ZnHg3STe3 (R3m)

ZnHg3STe3 was modelled from MgCd3STe3 (R3m; itself made from CdTe by substitution) by replacing Cd by Hg, then replacing Mg by Zn.

Method
The geometry is from r2SCAN (VASP, 450 eV cutoff) under symmetry constraints. Single-point runs followed with MVS (VASP). Values from PBEsol (Quantum ESPRESSO) and the machine-learned potential SevenNet-0 follow a separate relaxation.

Computing times, on virtual CPUs of a shared Intel Xeon server
Method | k-points | One run
r2SCAN (VASP) | 9×9×9 | not given
PBEsol (Quantum ESPRESSO) | 9×9×9 | 3.7 min on 8 CPUs
MVS (VASP) | 9×9×9 | not given
HSE06 (VASP) | 8×8×8 | not given
SevenNet-0 | n/a | under 1 s on 1 CPU
One run is the wall time to compute the 8-atom cell from scratch, at fixed geometry with those k-points, plus any analysis of its bands, orbitals and charges, which differs between methods. HSE06 (VASP) takes its exact exchange from every second k-point along each axis.

Spin-orbit coupling is left out of the properties listed below, though the crystal holds Hg and Te. The formation energy's elemental references include the S8 molecule. MVS is the meta-GGA “made very simple”, a forerunner of SCAN.

Structure
The crystal is trigonal (R3m). Its primitive cell in fractional coordinates:
a, b, c = 4.457, 4.457, 14.805 Å; α, β, γ = 98.66°, 90°, 120°
Zn 0.0012 0.0024 0.0036
S 0.8117 0.6235 0.4352
Hg 0.7534 0.5069 0.2603
Hg 0.4946 0.9892 0.4839
Hg 0.2517 0.5035 0.7552
Te 0.0616 0.1231 0.1847
Te 0.5595 0.1191 0.6786
Te 0.3162 0.6323 0.9485

Zn has 4 Te at 2.64 to 2.70 Å.

Stability
At 0 K, SevenNet-0 finds a vibration that is very soft or unstable.

Properties
Property | Method and value
Band gap (eV) | r2SCAN gives 0.00, PBEsol gives 0.00, MVS gives 0.52
Formation energy (eV/atom) | r2SCAN gives −0.255, PBEsol gives −0.172, SevenNet-0 gives −0.228
Volume per atom (Å³) | r2SCAN gives 31.35, PBEsol gives 30.60, SevenNet-0 gives 32.50
Bulk modulus (GPa) | SevenNet-0 gives 37
Harmonic-mean electron mass (m_e) | MVS gives 0.108
Harmonic-mean hole mass (m_e) | MVS gives 0.21

It has no band gap in r2SCAN. It has none in HSE06 either.